Relaxed structures: BaBiO3

One point defect at a time was put into BaBiO3: Bi vacancy (site 1 of 2); C interstitial. The perfect cell has 30 atoms. Its lattice was held, and the atoms relaxed.

A neutral Bi vacancy (site 1 of 2) in BaBiO3 (C2/m), 30-atom cell, relaxed in PBE:
{"group": "C2/m", "cell": {"a": 10.736, "b": 18.645, "c": 6.26, "beta": 125.25}, "sites": [["Ba", "4i", 0.2174, 0, 0.7098], ["Ba", "8j", 0.2294, 0.1537, 0.2335], ["Bi", "2d", 0, 0.5, 0.5], ["Bi", "4g", 0, 0.3358, 0], ["Bi", "4h", 0, 0.1729, 0.5], ["O", "4i", 0.2252, 0.5, 0.791], ["O", "8j", 0.0207, 0.0948, 0.2876], ["O", "8j", 0.0386, 0.2536, 0.2891], ["O", "8j", 0.0501, 0.4166, 0.2959], ["O", "8j", 0.2446, 0.3314, 0.1773]]}

A neutral C interstitial in BaBiO3 (C2/m), 30-atom cell, relaxed in PBE:
31
Lattice="-3.6184 0 5.1078 7.1181 0 5.12 5.3682 9.3223 0.0061" pbc="T T T"
Ba 1.614 3.089 1.196
O 4.511 8.066 1.577
Bi 3.482 0.108 2.487
Bi 3.488 6.103 2.703
O 1.483 1.517 3.212
O 3.136 4.011 3.193
Ba 5.682 3.062 3.55
O 7.783 7.642 3.829
Ba 5.285 9.031 3.915
O 7.863 4.603 4.022
O 2.257 7.454 3.967
O 10.533 9.189 4.134
O 5.211 6.049 4.232
O -0.082 3.894 4.707
Bi 2.553 2.455 4.85
Bi 12.424 9.271 5.138
C 1.047 4.057 5.244
Bi 7.098 6.156 5.223
O 6.33 1.838 5.94
O 1.344 5.087 5.926
O 3.66 9.161 5.982
O 8.984 6.34 6.236
O 1.252 1.422 6.492
Ba 3.683 6.259 6.544
O 6.255 7.704 6.516
O 3.749 3.561 6.582
Ba 8.91 9.003 6.583
O 6.553 4.799 6.817
Bi 5.457 3.03 7.633
O 4.324 1.154 8.679
Ba 6.816 6.471 8.982
